Trigonal W3NbS2Se4Te2 from first principles

This crystal was derived from W3MoS2Se4Te2 (P3m1) by replacing Mo by Nb.

The geometry is from r2SCAN+D3(BJ) (VASP, 500 eV cutoff) under symmetry constraints. Single-point runs followed with the hybrid HSE06+D3(BJ) (VASP). Values from rev-vdW-DF2 (VASP) follow a separate relaxation.

Computing times, on virtual CPUs of a shared Intel Xeon server
Method | k-points | One run
r2SCAN+D3(BJ) (VASP) | 10×10×1 | not given
r2SCAN+D3(BJ) (GPAW) | 10×10×1 | 3.4 min on 8 CPUs
rev-vdW-DF2 (VASP) | 10×10×1 | not given
HLE17 (VASP) | 10×10×1 | not given
HSE06+D3(BJ) (VASP) | 10×10×1 | not given
One run is the wall time to compute the 12-atom cell from scratch, at fixed geometry with those k-points, plus any analysis of its bands, orbitals and charges, which differs between methods. HSE06+D3(BJ) (VASP) takes its exact exchange from every second k-point along each axis.

The formation energy's elemental references include the S8 molecule. HSE06+D3(BJ) tends to make a metal's bands too wide and its moments too large, so a GGA is often nearer to measurement. The density of states is a broadened average over interpolated bands, and can be 20% or more from the value at the Fermi level itself.

{"space_group": "P3m1 (No. 156)", "abc_angstrom": [3.353, 3.353, 26.252], "angles": [90, 90, 120], "sites": [["S", "1b", 0.3333, 0.6667, 0.0301], ["S", "1b", 0.3333, 0.6667, 0.9156], ["Se", "1a", 0, 0, 0.1481], ["Se", "1a", 0, 0, 0.2773], ["Se", "1a", 0, 0, 0.6711], ["Se", "1a", 0, 0, 0.7965], ["Nb", "1b", 0.3333, 0.6667, 0.2128], ["Te", "1b", 0.3333, 0.6667, 0.4005], ["Te", "1b", 0.3333, 0.6667, 0.5437], ["W", "1a", 0, 0, 0.9728], ["W", "1a", 0, 0, 0.4721], ["W", "1b", 0.3333, 0.6667, 0.7338]]}

Property | Method and value
Formation energy (eV/atom) | r2SCAN+D3(BJ) gives −0.615, rev-vdW-DF2 gives −0.565
Volume per atom (Å³) | r2SCAN+D3(BJ) gives 21.30, rev-vdW-DF2 gives 21.29
Density of states within 0.4 eV of E_F (states/eV per atom) | r2SCAN+D3(BJ) gives 0.31, HSE06+D3(BJ) gives 0.25, rev-vdW-DF2 gives 0.31

It has no band gap in r2SCAN+D3(BJ), and the states at the Fermi level are mainly Nb d and W d. It has none in HSE06+D3(BJ) either.